Relaxed structures: HfZrS2Se2

Sheets with different numbers of layers were taken from layered HfZrS2Se2, stacked as in the bulk. Each sheet stands free in vacuum, and its atoms and in-plane lattice relaxed.

HfZrS2Se2 (Pm), relaxed in r2SCAN+D3(BJ):
{"group": "Pm", "cell": {"a": 8.808, "b": 3.71, "c": 8.813, "beta": 93.59}, "sites": [["Hf", "1a", 0.495, 0, 0.4935], ["Hf", "1b", 0.7443, 0.5, 0.2454], ["S", "1a", 0.0439, 0, 0.7112], ["S", "1a", 0.5472, 0, 0.2135], ["S", "1b", 0.2988, 0.5, 0.4596], ["S", "1b", 0.7923, 0.5, 0.9651], ["Se", "1a", 0.4616, 0, 0.7924], ["Se", "1a", 0.9598, 0, 0.2955], ["Se", "1b", 0.2108, 0.5, 0.0437], ["Se", "1b", 0.7105, 0.5, 0.5443], ["Zr", "1a", 0.9926, 0, 0.9939], ["Zr", "1b", 0.2433, 0.5, 0.742]]}

HfZrS2Se2 (Pm), relaxed in rVV10:
{"group": "Pm", "cell": {"a": 8.846, "b": 3.748, "c": 8.851, "beta": 94.27}, "sites": [["Hf", "1a", 0.4941, 0, 0.4931], ["Hf", "1b", 0.7437, 0.5, 0.2444], ["S", "1a", 0.0422, 0, 0.7093], ["S", "1a", 0.5449, 0, 0.2114], ["S", "1b", 0.2964, 0.5, 0.458], ["S", "1b", 0.7907, 0.5, 0.9626], ["Se", "1a", 0.464, 0, 0.7954], ["Se", "1a", 0.9625, 0, 0.2978], ["Se", "1b", 0.2134, 0.5, 0.0464], ["Se", "1b", 0.7131, 0.5, 0.5467], ["Zr", "1a", 0.9922, 0, 0.993], ["Zr", "1b", 0.2427, 0.5, 0.7419]]}

A sheet of HfZrS2Se2 (Pm), 1 layer, relaxed in r2SCAN+D3(BJ):
12
Lattice="12.869 0 0 0 3.7203 0 0 0 16.0625" pbc="T T F"
Se 2.156 0 6.522
Se 8.571 0 6.542
Se 5.368 1.86 6.523
Se 11.792 1.86 6.541
Hf 6.423 0 8.131
Hf 3.225 1.86 8.119
Zr 0.009 0 8.153
Zr 9.642 1.86 8.167
S 4.285 0 9.5
S 1.117 1.86 9.528
S 7.462 1.86 9.522
S 10.729 0 9.552

A sheet of HfZrS2Se2 (Pm), 1 layer, relaxed in rVV10:
12
Lattice="12.9773 0 0 0 3.7537 0 0 0 16.0625" pbc="T T F"
Se 2.171 0 6.496
Se 8.647 0 6.514
Se 5.413 1.877 6.495
Se 11.893 1.877 6.515
Hf 6.48 0 8.138
Hf 3.249 1.877 8.127
Zr 0.007 0 8.163
Zr 9.725 1.877 8.174
S 4.321 0 9.52
S 1.121 1.877 9.548
S 7.529 1.877 9.541
S 10.818 0 9.57

A sheet of HfZrS2Se2 (Pm), 2 layers, relaxed in r2SCAN+D3(BJ):
24
Lattice="12.8554 0 0 0 3.7163 0 0 0 22.0865" pbc="T T F"
Se 2.157 0 6.514
Se 8.556 0 6.524
Se 5.359 1.858 6.515
Se 11.781 1.858 6.523
Zr 0.008 0 8.139
Hf 6.416 0 8.121
Hf 3.22 1.858 8.114
Zr 9.631 1.858 8.147
S 4.281 0 9.495
S 10.715 0 9.533
S 1.11 1.858 9.518
S 7.457 1.858 9.51
Se 2.128 0 12.575
Se 8.582 0 12.561
Se 5.35 1.858 12.571
Se 11.787 1.858 12.564
Zr 6.434 0 14.185
Hf 12.843 0 14.17
Zr 3.203 1.858 14.195
Hf 9.646 1.858 14.161
S 10.706 0 15.542
S 4.287 0 15.585
S 1.028 1.858 15.56
S 7.537 1.858 15.565

A sheet of HfZrS2Se2 (Pm), 2 layers, relaxed in rVV10:
24
Lattice="12.9721 0 0 0 3.7522 0 0 0 22.0865" pbc="T T F"
Se 2.174 0 6.492
Se 8.637 0 6.5
Se 5.408 1.876 6.492
Se 11.889 1.876 6.499
Hf 6.477 0 8.133
Hf 3.246 1.876 8.127
Zr 0.005 0 8.15
Zr 9.721 1.876 8.155
S 4.32 0 9.523
S 1.115 1.876 9.543
S 7.53 1.876 9.535
S 10.811 0 9.555
Se 2.152 0 12.542
Se 8.656 0 12.53
Se 5.401 1.876 12.54
Se 11.893 1.876 12.532
Zr 6.489 0 14.19
Hf 12.962 0 14.174
Zr 3.234 1.876 14.198
Hf 9.73 1.876 14.166
S 4.324 0 15.597
S 10.804 0 15.558
S 1.042 1.876 15.574
S 7.6 1.876 15.581
